Relaxed structures: Li4GeO4

In Li4GeO4, every Ge atom was replaced by Si, Zr or Pb. Each began in the structure of Li4GeO4, and the atoms and the lattice relaxed within its symmetry.

Li4ZrO4 (Cmcm), relaxed in PBEsol (VASP):
{"group": "Cmcm", "cell": {"a": 8.166, "b": 7.315, "c": 6.381}, "sites": [["Li", "8e", 0.1563, 0, 0], ["Li", "8g", 0.1432, 0.2568, 0.75], ["O", "8f", 0, 0.204, 0.5109], ["O", "8g", 0.2104, 0.4829, 0.25], ["Zr", "4c", 0, 0.348, 0.25]]}

Li4PbO4 (Cmcm), relaxed in PBEsol (VASP):
{"group": "Cmcm", "cell": {"a": 8.345, "b": 7.193, "c": 6.543}, "sites": [["Li", "8e", 0.1542, 0, 0], ["Li", "8g", 0.1468, 0.2584, 0.75], ["O", "8f", 0, 0.2068, 0.5223], ["O", "8g", 0.2248, 0.4834, 0.25], ["Pb", "4c", 0, 0.3566, 0.25]]}

Li4SiO4 (Cmcm), held on the lattice of Li4GeO4, relaxed in PBEsol (VASP):
{"group": "Cmcm", "cell": {"a": 7.782, "b": 7.328, "c": 6.045}, "sites": [["Li", "8e", 0.166, 0, 0], ["Li", "8g", 0.1474, 0.2791, 0.75], ["O", "8f", 0, 0.2051, 0.0208], ["O", "8g", 0.1821, 0.451, 0.25], ["Si", "4c", 0, 0.3327, 0.25]]}
